Crystal record: AuCu2In (P3m1)

AuCu2In was derived from AuAg2In (P3m1; itself made from Ag by substitution) by replacing Ag by Cu.

Method
The DFT code relaxed the cell in PBEsol, with the DFT code's soft PAW datasets, plane waves to 420 eV, Gaussian smearing of 0.1 eV. A copy was also relaxed with the machine-learned potential PET-OMat-S.

Computing times, on virtual CPUs of a shared Intel Xeon (Granite Rapids) server
Method | k-points | One run
PBEsol | 14×14×4 | 48 s on 1 CPU
r2SCAN | 14×14×4 | 59 s on 1 CPU
PET-OMat-S | n/a | under 1 s on 1 CPU
One run is the wall time to compute the 4-atom cell from scratch, at fixed geometry with those k-points, plus any analysis of its bands, orbitals and charges, which differs between methods.

A machine-learned potential finds that this structure, once disturbed, distorts and gains at least 133 meV per atom. The plasma energy is the unscreened one, from the bands' slopes on the Fermi surface, which was sampled on a fine grid of its own, and not on the k-mesh. It is not the plasmon's energy, which is shifted by transitions between bands. Among metals that have been measured, Drude fits to optical data mostly come within 10% of such values for simple and noble metals. They are up to about 40% lower for transition metals and their compounds, and lower still for strongly correlated ones. The mean over directions is a root mean square. Spin-orbit coupling can matter with Au: in tests on metals with 5d elements, it lowered the plasma energy by 5% typically and 17% at most. The product ρλ of resistivity and mean free path follows from the Fermi surface alone, which was sampled on a fine grid of its own, and not on the k-mesh. It assumes one mean free path λ for all electrons, and gives neither ρ nor λ by itself. The smaller it is, the less resistivity a thin film's or wire's surfaces add. As a guide to real films it is rough: among metals that have been measured, fits to resistivity against thickness match it for some, and are larger for most, at times tenfold. The mean over directions is a harmonic one. Spin-orbit coupling can matter with Au: in tests on W and Pt, it raised ρλ by 10 to 25%.

Properties
Property | Method and value
Formation energy (eV/atom) | PBEsol gives 0.142, PET-OMat-S gives 0.132
Volume per atom (Å³) | PBEsol gives 15.71, PET-OMat-S gives 16.87
Drude plasma energy (mean over directions), in eV | PBEsol gives 6.61
Resistivity times mean free path, ρλ (mean over directions), in 10⁻¹⁶ Ω m² | PBEsol gives 11.7

It has no band gap in PBEsol.

Stability
At 0 K, PBEsol finds no imaginary vibration at the zone centre, though PET-OMat-S finds almost no stiffness against one strain. In PBEsol it is unstable against its elements.

Structure
The crystal is trigonal (P3m1). Its primitive cell in extended XYZ format, in Å:
4
Lattice="2.9088 0 0 -1.4544 2.5191 0 0 0 8.5757" pbc="T T T"
Cu 1.454 0.84 0.885
Cu 0 0 7.639
In 0 0 3.073
Au 1.454 0.84 5.554